Ta3Mo5 (Cmmm)

The starting structure is a calculated one from the Alexandria database (agm003264782).

We optimised the atoms and lattice with plane-wave r2SCAN, keeping the symmetry. For comparison we relaxed it with the hybrid HSE06 and PBEsol.

Computing times, on virtual CPUs of a shared AMD EPYC server
Method | k-points | One run
r2SCAN | 8×8×9 | 86 s on 1 CPU
PBEsol | 8×8×9 | 47 s on 1 CPU
r2SCAN+SOC | 8×8×9 | 91 s on 4 CPUs
HSE06 | 7×7×7 | 52 s on 8 CPUs
One run is the wall time to compute the 8-atom cell from scratch, at fixed geometry with those k-points, plus any analysis of its bands, orbitals and charges, which differs between methods.

The resistivity is only the part that phonons cause in a perfect, ordered crystal, by the Boltzmann equation with harmonic phonons and no thermal expansion. In tests, half of 74 compounds measured 1.1 to 2 times r2SCAN's value, or 1.2 to 2.1 times PBEsol's, in part from their defects. A quarter measured more, carbides often several times as much, and a few about a third less than was computed. Spin-orbit coupling is left out, and can matter with Ta: in tests with Ta, W, Re, Ir and Pt, leaving it out put the resistivity 4 to 36% low. The mean over directions is the inverse of the mean conductivity, and is near a polycrystal's value. HSE06 tends to make a metal's bands too wide and its moments too large, so a GGA is often nearer to measurement. The density of states is a broadened average over interpolated bands, and can be 20% or more from the value at the Fermi level itself.

Property | r2SCAN | HSE06 | PBEsol
Formation energy (eV/atom) | −0.169 | −0.180 | −0.162
Volume per atom (Å³) | 16.39 | 16.21 | 16.07
Resistivity from phonons at 300 K (mean over directions), in μΩ cm | 4.65 | n/a | 4.39
Bulk modulus (GPa) | n/a | n/a | 255
Density of states at E_F (states/eV per atom) | 0.49 | 0.39 | 0.51

It has no band gap in r2SCAN. It has none in HSE06 either. The machine-learned potential PET-MAD-S 1.6 disagrees on the bulk modulus, giving 182 GPa.

At 0 K, r2SCAN finds no imaginary vibration in a supercell of 96 atoms.

Orthorhombic, Cmmm (No. 65), with a = 6.403 Å, b = 9.057 Å, c = 4.521 Å
Mo 2b (0, 1/2, 0), 4e (1/4, 1/4, 0), 4h (0.253, 0, 1/2)
Ta 2a (0, 0, 0), 4j (0, 0.249, 1/2)